Orthorhombic Sn3ZnO4 from first principles

The starting structure is that of SnO (P4/nmm), with 1/4 of the Sn replaced by Zn in one ordered arrangement.

How was it computed?
VASP relaxed the cell in PBE+D3(BJ), with PBE PAW potentials (O, Zn, Sn_d), a 520 eV cutoff, Gaussian smearing of 0.02 eV. That geometry also served for the hybrid PBE0@PBE (GPAW). A copy was also relaxed with the machine-learned potential MACE-MPA-0+D3(BJ).

Computing times, on virtual CPUs of a shared server
Method | k-points | One run
PBE+D3(BJ) (VASP) | 7×3×5 | not given
PBE0@PBE (GPAW) | 4×2×3 | 3.9 min on 4 CPUs
MACE-MPA-0+D3(BJ) | n/a | under 1 s on 1 CPU
One run is the wall time to compute the 8-atom cell from scratch, at fixed geometry with those k-points, plus any analysis of its bands, orbitals and charges, which differs between methods.

What does the calculation predict?
Band gap (eV): PBE+D3(BJ) gives 0.56, PBE0@PBE gives 1.63
Formation energy (eV/atom): PBE+D3(BJ) gives −1.261, MACE-MPA-0+D3(BJ) gives −1.380
Volume per atom (Å³): PBE+D3(BJ) gives 17.37, MACE-MPA-0+D3(BJ) gives 17.98
Bulk modulus (GPa): MACE-MPA-0+D3(BJ) gives 42
Harmonic-mean electron mass (m_e): PBE+D3(BJ) gives 0.482
Harmonic-mean hole mass (m_e): PBE+D3(BJ) gives 0.66

In PBE+D3(BJ) the gap is indirect; the valence edge is mainly Sn s and O p; the conduction edge is mainly Sn p and O p.

What is known of its stability?
At 0 K, PBE+D3(BJ) finds no imaginary vibration at the zone centre.

Where are the atoms?
The crystal is orthorhombic (Pmm2). Its primitive cell in fractional coordinates:
a, b, c = 3.816, 7.774, 4.684 Å; α, β, γ = 90°, 90°, 90°
O 0.5 0.2536 0.9811
O 0 0 0.9954
O 0.5 0.7464 0.9811
O 0 0.5 0.985
Zn 0.5 0 0.8687
Sn 0 0.2543 0.2282
Sn 0 0.7457 0.2282
Sn 0.5 0.5 0.7322